Relaxed structures: TiFe2Sn

Biaxial strain was applied to TiFe2Sn in the (001) plane. Positive strain is tensile. The atoms and the rest of the lattice relaxed, so that the only stress is the imposed one.

TiFe2Sn (Fm-3m), -1% biaxial strain in the (001) plane, relaxed in PBEsol (GPAW):
{"group": "I4/mmm", "cell": {"a": 4.178, "c": 6.013}, "sites": [["Fe", "4d", 0, 0.5, 0.25], ["Sn", "2b", 0, 0, 0.5], ["Ti", "2a", 0, 0, 0]]}

TiFe2Sn (Fm-3m), -0.5% biaxial strain in the (001) plane, relaxed in PBEsol (GPAW):
{"group": "I4/mmm", "cell": {"a": 4.199, "c": 5.99}, "sites": [["Fe", "4d", 0, 0.5, 0.25], ["Sn", "2b", 0, 0, 0.5], ["Ti", "2a", 0, 0, 0]]}

TiFe2Sn (Fm-3m), +0.5% biaxial strain in the (001) plane, relaxed in PBEsol (GPAW):
{"group": "I4/mmm", "cell": {"a": 4.241, "c": 5.947}, "sites": [["Fe", "4d", 0, 0.5, 0.25], ["Sn", "2b", 0, 0, 0.5], ["Ti", "2a", 0, 0, 0]]}

TiFe2Sn (Fm-3m), +1% biaxial strain in the (001) plane, relaxed in PBEsol (GPAW):
{"group": "I4/mmm", "cell": {"a": 4.262, "c": 5.926}, "sites": [["Fe", "4d", 0, 0.5, 0.25], ["Sn", "2b", 0, 0, 0.5], ["Ti", "2a", 0, 0, 0]]}

TiFe2Sn (Fm-3m), +1% biaxial strain in the (001) plane, other dimensions held, relaxed in PBEsol (GPAW):
{"group": "I4/mmm", "cell": {"a": 4.262, "c": 5.968}, "sites": [["Fe", "4d", 0, 0.5, 0.25], ["Sn", "2b", 0, 0, 0.5], ["Ti", "2a", 0, 0, 0]]}
